Computed properties of Ga3AlPBiAs2 (Pm)

This crystal was built from Ga3AlPAs3 (Pmm2; itself made from GaAs by substitution) by replacing 33.3% of the As by Bi in an ordered pattern.

r2SCAN: meta-GGA DFT (our DFT code), gave the structure
HSE06: hybrid DFT (our DFT code), at the r2SCAN geometry
PBEsol: plane-wave DFT (our DFT code), relaxed for itself

Computing times, on virtual CPUs of a shared AMD EPYC server
Method | k-points | One run
r2SCAN (our DFT code) | 10×5×7 | 2.7 min on 1 CPU
r2SCAN (VASP) | 10×5×7 | not given
PBEsol (our DFT code) | 10×5×7 | 1.7 min on 1 CPU
r2SCAN+rVV10 (VASP) | 10×5×7 | not given
HSE06 (our DFT code) | 10×5×7 | 1.9 min on 8 CPUs
HSEsol+SOC (our DFT code) | 10×5×7 | 6 min on 16 CPUs
One run is the wall time to compute the 8-atom cell from scratch, at fixed geometry with those k-points, plus any analysis of its bands, orbitals and charges, which differs between methods.

Spin-orbit coupling is left out of the properties listed below, though the crystal holds Bi. The formation energy's elemental references include orthorhombic P. The density of states is a broadened average over interpolated bands, and can be 20% or more from the value at the Fermi level itself.

Property | Method and value
Band gap (eV) | r2SCAN gives 0.15, HSE06 gives 0.43, PBEsol gives 0.00
Formation energy (eV/atom) | r2SCAN gives −0.346, PBEsol gives −0.221
Volume per atom (Å³) | r2SCAN gives 24.14, PBEsol gives 24.00
Bulk modulus (GPa) | PBEsol gives 64
Density of states within 0.4 eV of E_F (states/eV per atom) | PBEsol gives 0.04
Shear modulus (GPa) | PBEsol gives 36

The r2SCAN gap is so narrow that the bands may be crossed or inverted. The tight-binding model GFN1-xTB disagrees on the volume per atom, giving 26.13 Å³.

At 0 K, PBEsol finds no imaginary vibration at the zone centre. Its r2SCAN energy of mixing from Ga3AlPAs3 and Ga3AlPBi3 in the Pmm2 structure is +38 meV/atom.

The crystal is monoclinic, Pm (No. 6), with a = 5.786 Å, b = 4.081 Å, c = 8.179 Å, β = 90.1°. Its sites are Al 1b (0.527, 1/2, 0.481); P 1a (0.751, 0, 0.488); Ga 1a (0.959, 0, 0.744), 1a (0.007, 0, 0.255), 1b (0.506, 1/2, 0.019); Bi 1b (0.251, 1/2, 0.747); As 1b (0.250, 1/2, 0.256), 1a (0.749, 0, 0.010).